Relaxed structures: PtPdS4

Biaxial strain was applied to a sheet of PtPdS4 in its plane. Positive strain is tensile. Only the atoms relaxed in the strained cells.

A sheet of PtPdS4, -3% biaxial strain in its plane, relaxed in PBEsol (VASP):
6
Lattice="3.412 0 0 0 5.9119 0 0 0 15.4504" pbc="T T F"
S 0 1.969 6.438
S 1.706 4.928 6.437
Pd 0 0 7.725
Pt 1.706 2.956 7.725
S 1.706 0.984 9.013
S 0 3.943 9.013

A sheet of PtPdS4, -1.5% biaxial strain in its plane, relaxed in PBEsol (VASP):
6
Lattice="3.4648 0 0 0 6.0033 0 0 0 15.4504" pbc="T T F"
S 0 2.001 6.47
S 1.732 5.003 6.47
Pd 0 0 7.725
Pt 1.732 3.002 7.725
S 1.732 1 8.98
S 0 4.002 8.98

A sheet of PtPdS4, +1.5% biaxial strain in its plane, relaxed in PBEsol (VASP):
6
Lattice="3.5703 0 0 0 6.1862 0 0 0 15.4504" pbc="T T F"
S 0 2.065 6.532
S 1.785 5.152 6.535
Pd 0 0 7.725
Pt 1.785 3.093 7.725
S 1.785 1.034 8.916
S 0 4.121 8.919

A sheet of PtPdS4, +3% biaxial strain in its plane, relaxed in PBEsol (VASP):
6
Lattice="3.6231 0 0 0 6.2776 0 0 0 15.4504" pbc="T T F"
S 0 2.098 6.561
S 1.812 5.226 6.566
Pd 0 0 7.725
Pt 1.812 3.139 7.725
S 1.812 1.052 8.885
S 0 4.179 8.889
